Relaxed structures: Hf3S4Se2

Biaxial strain was applied to Hf3S4Se2 in the (0001) plane. Positive strain is tensile. The atoms and the rest of the lattice relaxed, so that the only stress is the imposed one.

Hf3S4Se2 (P-3m1), relaxed in PBE+D3(BJ) (VASP):
{"group": "P-3m1", "cell": {"a": 3.637, "c": 17.596}, "sites": [["Hf", "1a", 0, 0, 0], ["Hf", "2c", 0, 0, 0.3372], ["S", "2d", "1/3", "2/3", 0.4188], ["S", "2d", "1/3", "2/3", 0.7445], ["Se", "2d", "1/3", "2/3", 0.0918]]}

Hf3S4Se2 (P-3m1), -1% biaxial strain in the (0001) plane, relaxed in PBE+D3(BJ) (VASP):
{"group": "P-3m1", "cell": {"a": 3.601, "c": 17.674}, "sites": [["Hf", "1a", 0, 0, 0], ["Hf", "2c", 0, 0, 0.3373], ["S", "2d", "1/3", "2/3", 0.4194], ["S", "2d", "1/3", "2/3", 0.7451], ["Se", "2d", "1/3", "2/3", 0.0925]]}

Hf3S4Se2 (P-3m1), +1% biaxial strain in the (0001) plane, relaxed in PBE+D3(BJ) (VASP):
{"group": "P-3m1", "cell": {"a": 3.674, "c": 17.526}, "sites": [["Hf", "1a", 0, 0, 0], ["Hf", "2c", 0, 0, 0.3372], ["S", "2d", "1/3", "2/3", 0.4182], ["S", "2d", "1/3", "2/3", 0.7438], ["Se", "2d", "1/3", "2/3", 0.0913]]}

Hf3S4Se2 (P-3m1), +2% biaxial strain in the (0001) plane, relaxed in PBE+D3(BJ) (VASP):
{"group": "P-3m1", "cell": {"a": 3.71, "c": 17.452}, "sites": [["Hf", "1a", 0, 0, 0], ["Hf", "2c", 0, 0, 0.3373], ["S", "2d", "1/3", "2/3", 0.4176], ["S", "2d", "1/3", "2/3", 0.7431], ["Se", "2d", "1/3", "2/3", 0.0908]]}

Hf3S4Se2 (P-3m1), +2% biaxial strain in the (0001) plane, other dimensions held, relaxed in PBE+D3(BJ) (VASP):
{"group": "P-3m1", "cell": {"a": 3.71, "c": 17.596}, "sites": [["Hf", "1a", 0, 0, 0], ["Hf", "2c", 0, 0, 0.3371], ["S", "2d", "1/3", "2/3", 0.4169], ["S", "2d", "1/3", "2/3", 0.7427], ["Se", "2d", "1/3", "2/3", 0.0902]]}
